Relaxed structures: LaZnC

In LaZnC, one Zn atom in 8 was replaced by Al, Ni or Cu. All runs used one cell of 24 atoms, in which the atoms and the lattice relaxed.

LaZnC (C2/m), relaxed in r2SCAN+rVV10:
{"group": "C2/m", "cell": {"a": 7.733, "b": 3.989, "c": 8.044, "beta": 104.43}, "sites": [["C", "4i", 0.0843, 0.5, 0.5417], ["La", "4i", 0.0874, 0, 0.3008], ["Zn", "4i", 0.1602, 0.5, 0.9975]]}

Al substituting for Zn in LaZnC (C2/m), 1 in 8, relaxed in r2SCAN:
24
Lattice="0 -8.0333 0 -7.7583 4.0167 0.0256 2.019 4.0167 -7.9002" pbc="T T T"
Zn 0.767 -1.995 -7.89
Zn -0.631 0 -7.887
Zn 0.767 1.995 -7.89
Zn -3.1 4.017 -7.879
La -1.791 -2.012 -5.494
La -5.636 0 -5.49
La -1.791 2.012 -5.494
La -5.694 4.017 -5.494
C 0.442 -2.018 -4.27
C 0.442 2.018 -4.27
C -3.452 4.017 -4.278
C -3.415 0 -4.242
C -2.318 -4.017 -3.625
C -6.176 -1.995 -3.607
C -2.275 0 -3.604
C -6.176 1.995 -3.607
La -0.095 -4.017 -2.377
La -3.944 -2.007 -2.383
La -0.031 0 -2.385
La -3.944 2.007 -2.383
Al -5.135 -4.017 0.015
Zn -6.533 -1.986 0.017
Zn -2.619 0 0.003
Zn -6.533 1.986 0.017

Al substituting for Zn in LaZnC (C2/m), 1 in 8, relaxed in PBEsol:
24
Lattice="0 -7.9023 0 -7.7681 3.9512 -0.0094 1.9867 3.9512 -7.6507" pbc="T T T"
Zn 0.738 -1.958 -7.601
Al -3.161 0 -7.62
Zn 0.738 1.958 -7.601
Zn -3.127 3.951 -7.596
La -1.802 -1.979 -5.322
La -5.665 0 -5.333
La -1.802 1.979 -5.322
La -5.713 3.951 -5.338
C -3.481 3.951 -4.167
C 0.421 -1.983 -4.144
C -3.444 0 -4.144
C 0.421 1.983 -4.144
C -2.33 -3.951 -3.518
C -6.193 -1.963 -3.513
C -2.291 0 -3.501
C -6.193 1.963 -3.513
La -0.114 -3.951 -2.319
La -3.968 -1.97 -2.341
La -0.058 0 -2.32
La -3.968 1.97 -2.341
Zn -6.549 -1.946 -0.063
Zn -6.549 1.946 -0.063
Zn -2.663 -3.951 -0.048
Zn -2.625 0 -0.049

Al substituting for Zn in LaZnC (C2/m), 1 in 8, relaxed in r2SCAN+rVV10:
24
Lattice="0 -7.9998 0 -7.7434 3.9999 0.0183 2.0078 3.9999 -7.8359" pbc="T T T"
Zn 0.758 -1.987 -7.821
Al -3.118 0 -7.823
Zn 0.758 1.987 -7.821
Zn -3.101 4 -7.811
La -1.793 -2.004 -5.458
La -5.633 0 -5.456
La -1.793 2.004 -5.458
La -5.691 4 -5.462
C -3.451 4 -4.252
C 0.437 -2.009 -4.239
C -3.411 0 -4.218
C 0.437 2.009 -4.239
C -2.318 -4 -3.595
C -6.167 -1.986 -3.578
C -2.273 0 -3.574
C -6.167 1.986 -3.578
La -0.097 -4 -2.352
La -3.936 -1.996 -2.363
La -0.032 0 -2.359
La -3.936 1.996 -2.363
Zn -2.644 -4 0.004
Zn -6.521 -1.976 0.005
Zn -2.613 0 -0.005
Zn -6.521 1.976 0.005

Ni substituting for Zn in LaZnC (C2/m), 1 in 8, relaxed in r2SCAN:
24
Lattice="0 -8.0053 0 -7.7026 4.0026 0.0043 1.9841 4.0026 -7.7697" pbc="T T T"
Zn 0.777 -2.013 -7.747
Ni -2.983 0 -7.71
Zn 0.777 2.013 -7.747
La -1.834 -1.969 -5.476
La -5.657 0 -5.451
La -1.834 1.969 -5.476
La -5.621 4.003 -5.46
C 0.404 -1.983 -4.243
C -3.464 0 -4.163
C 0.404 1.983 -4.243
C -3.403 4.003 -4.214
C -6.174 -2.022 -3.568
C -6.174 2.022 -3.568
C -2.283 -4.003 -3.541
C -2.338 0 -3.507
La -0.044 -4.003 -2.336
La -3.973 -2.058 -2.278
La -0.088 0 -2.331
La -3.973 2.058 -2.278
Zn -2.585 -4.003 -0.027
Zn -6.398 -2.115 -0.008
Zn -5.122 0 0.002
Zn -2.621 0 -0.034
Zn -6.398 2.115 -0.008

Ni substituting for Zn in LaZnC (C2/m), 1 in 8, relaxed in PBEsol:
24
Lattice="0 -7.9151 0 -7.7088 3.9576 -0.0195 1.9619 3.9576 -7.4837" pbc="T T T"
Zn -3.168 3.958 -7.47
Zn 0.749 -2.003 -7.428
Ni -3.001 0 -7.416
Zn 0.749 2.003 -7.428
La -1.855 -1.939 -5.277
La -5.653 0 -5.262
La -1.855 1.939 -5.277
La -5.643 3.958 -5.283
C 0.386 -1.966 -4.108
C 0.386 1.966 -4.108
C -3.421 3.958 -4.104
C -3.481 0 -4.005
C -6.185 -1.997 -3.453
C -6.185 1.997 -3.453
C -2.291 -3.958 -3.418
C -2.339 0 -3.351
La -0.06 -3.958 -2.257
La -0.081 0 -2.257
La -3.988 -2.044 -2.215
La -3.988 2.044 -2.215
Zn -2.581 -3.958 -0.057
Zn -6.412 -2.091 -0.053
Zn -2.636 0 -0.09
Zn -6.412 2.091 -0.053

Ni substituting for Zn in LaZnC (C2/m), 1 in 8, relaxed in r2SCAN+rVV10:
24
Lattice="0 -7.9735 0 -7.7006 3.9867 -0.0039 1.9754 3.9867 -7.6792" pbc="T T T"
Zn 0.764 -2.008 -7.651
Zn 0.764 2.008 -7.651
Zn -3.145 3.987 -7.676
Ni -2.994 0 -7.622
La -1.84 -1.959 -5.425
La -5.655 0 -5.406
La -1.84 1.959 -5.425
La -5.624 3.987 -5.416
C 0.4 -1.976 -4.203
C 0.4 1.976 -4.203
C -3.404 3.987 -4.178
C -3.464 0 -4.117
C -2.286 -3.987 -3.499
C -6.177 -2.014 -3.532
C -2.34 0 -3.456
C -6.177 2.014 -3.532
La -0.046 -3.987 -2.299
La -0.084 0 -2.295
La -3.975 -2.051 -2.247
La -3.975 2.051 -2.247
Zn -2.583 -3.987 -0.032
Zn -6.399 -2.102 -0.02
Zn -2.622 0 -0.046
Zn -6.399 2.102 -0.02

Cu substituting for Zn in LaZnC (C2/m), 1 in 8, relaxed in r2SCAN:
24
Lattice="0 -8.0203 0 -7.7095 4.0102 0.0046 1.9863 4.0102 -7.8185" pbc="T T T"
Zn 0.758 -2.009 -7.799
Cu -3.064 0 -7.778
Zn 0.758 2.009 -7.799
Zn -3.123 4.01 -7.811
La -1.808 -1.995 -5.478
La -5.663 0 -5.47
La -1.808 1.995 -5.478
La -5.634 4.01 -5.464
C 0.417 -1.996 -4.246
C -3.45 0 -4.224
C 0.417 1.996 -4.246
C -3.417 4.01 -4.227
C -2.284 -4.01 -3.574
C -6.162 -2.019 -3.582
C -2.317 0 -3.572
C -6.162 2.019 -3.582
La -0.054 -4.01 -2.361
La -0.091 0 -2.352
La -3.947 -2.024 -2.33
La -3.947 2.024 -2.33
Zn -2.601 -4.01 -0.029
Zn -6.439 -2.053 -0.007
Zn -2.619 0 -0.022
Zn -6.439 2.053 -0.007

Cu substituting for Zn in LaZnC (C2/m), 1 in 8, relaxed in PBEsol:
24
Lattice="0 -7.9147 0 -7.7188 3.9573 -0.0258 1.958 3.9573 -7.5393" pbc="T T T"
Zn 0.729 -1.99 -7.484
Cu -3.088 0 -7.487
Zn 0.729 1.99 -7.484
Zn -3.157 3.957 -7.514
La -1.829 -1.967 -5.291
La -5.671 0 -5.299
La -1.829 1.967 -5.291
La -5.657 3.957 -5.296
C 0.395 -1.975 -4.111
C -3.471 0 -4.088
C 0.395 1.975 -4.111
C -3.442 3.957 -4.111
C -6.179 -1.987 -3.476
C -6.179 1.987 -3.476
C -2.3 -3.957 -3.447
C -2.324 0 -3.436
La -0.076 -3.957 -2.278
La -3.969 -1.999 -2.269
La -0.096 0 -2.28
La -3.969 1.999 -2.269
Zn -2.607 -3.957 -0.069
Zn -6.451 -2.03 -0.069
Zn -2.631 0 -0.078
Zn -6.451 2.03 -0.069

Cu substituting for Zn in LaZnC (C2/m), 1 in 8, relaxed in r2SCAN+rVV10:
24
Lattice="0 -7.9875 0 -7.7144 3.9937 -0.0036 1.9793 3.9937 -7.7176" pbc="T T T"
Zn 0.747 -2.003 -7.691
Cu -3.076 0 -7.678
Zn 0.747 2.003 -7.691
Zn -3.133 3.994 -7.708
La -1.815 -1.986 -5.422
La -5.667 0 -5.421
La -1.815 1.986 -5.422
La -5.641 3.994 -5.414
C 0.414 -1.989 -4.199
C -3.454 0 -4.176
C 0.414 1.989 -4.199
C -3.422 3.994 -4.182
C -2.29 -3.994 -3.524
C -6.17 -2.01 -3.54
C -2.322 0 -3.52
C -6.17 2.01 -3.54
La -0.058 -3.994 -2.318
La -3.954 -2.016 -2.292
La -0.092 0 -2.312
La -3.954 2.016 -2.292
Zn -2.602 -3.994 -0.036
Zn -6.443 -2.042 -0.022
Zn -2.621 0 -0.033
Zn -6.443 2.042 -0.022
